Relaxed structures: Sc5GaN6

Biaxial strain was applied to Sc5GaN6 in the (001) plane. Positive strain is tensile. The atoms and the rest of the lattice relaxed, so that the only stress is the imposed one.

Sc5GaN6 (P4/mmm), -2% biaxial strain in the (001) plane, relaxed in PBEsol (VASP):
{"group": "P4/mmm", "cell": {"a": 3.083, "c": 13.446}, "sites": [["Ga", "1c", 0.5, 0.5, 0], ["N", "1a", 0, 0, 0], ["N", "1d", 0.5, 0.5, 0.5], ["N", "2g", 0, 0, 0.3317], ["N", "2h", 0.5, 0.5, 0.163], ["Sc", "1b", 0, 0, 0.5], ["Sc", "2g", 0, 0, 0.1618], ["Sc", "2h", 0.5, 0.5, 0.3316]]}

Sc5GaN6 (P4/mmm), -1% biaxial strain in the (001) plane, relaxed in PBEsol (VASP):
{"group": "P4/mmm", "cell": {"a": 3.115, "c": 13.361}, "sites": [["Ga", "1c", 0.5, 0.5, 0], ["N", "1a", 0, 0, 0], ["N", "1d", 0.5, 0.5, 0.5], ["N", "2g", 0, 0, 0.3316], ["N", "2h", 0.5, 0.5, 0.1625], ["Sc", "1b", 0, 0, 0.5], ["Sc", "2g", 0, 0, 0.1616], ["Sc", "2h", 0.5, 0.5, 0.3315]]}

Sc5GaN6 (P4/mmm), +1% biaxial strain in the (001) plane, relaxed in PBEsol (VASP):
{"group": "P4/mmm", "cell": {"a": 3.178, "c": 13.2}, "sites": [["Ga", "1c", 0.5, 0.5, 0], ["N", "1a", 0, 0, 0], ["N", "1d", 0.5, 0.5, 0.5], ["N", "2g", 0, 0, 0.3313], ["N", "2h", 0.5, 0.5, 0.1615], ["Sc", "1b", 0, 0, 0.5], ["Sc", "2g", 0, 0, 0.1611], ["Sc", "2h", 0.5, 0.5, 0.3311]]}

Sc5GaN6 (P4/mmm), +2% biaxial strain in the (001) plane, relaxed in PBEsol (VASP):
{"group": "P4/mmm", "cell": {"a": 3.209, "c": 13.123}, "sites": [["Ga", "1c", 0.5, 0.5, 0], ["N", "1a", 0, 0, 0], ["N", "1d", 0.5, 0.5, 0.5], ["N", "2g", 0, 0, 0.3312], ["N", "2h", 0.5, 0.5, 0.161], ["Sc", "1b", 0, 0, 0.5], ["Sc", "2g", 0, 0, 0.1609], ["Sc", "2h", 0.5, 0.5, 0.3309]]}

Sc5GaN6 (P4/mmm), +2% biaxial strain in the (001) plane, other dimensions held, relaxed in PBEsol (VASP):
{"group": "P4/mmm", "cell": {"a": 3.209, "c": 13.277}, "sites": [["Ga", "1c", 0.5, 0.5, 0], ["N", "1a", 0, 0, 0], ["N", "1d", 0.5, 0.5, 0.5], ["N", "2g", 0, 0, 0.3313], ["N", "2h", 0.5, 0.5, 0.1613], ["Sc", "1b", 0, 0, 0.5], ["Sc", "2g", 0, 0, 0.1608], ["Sc", "2h", 0.5, 0.5, 0.331]]}
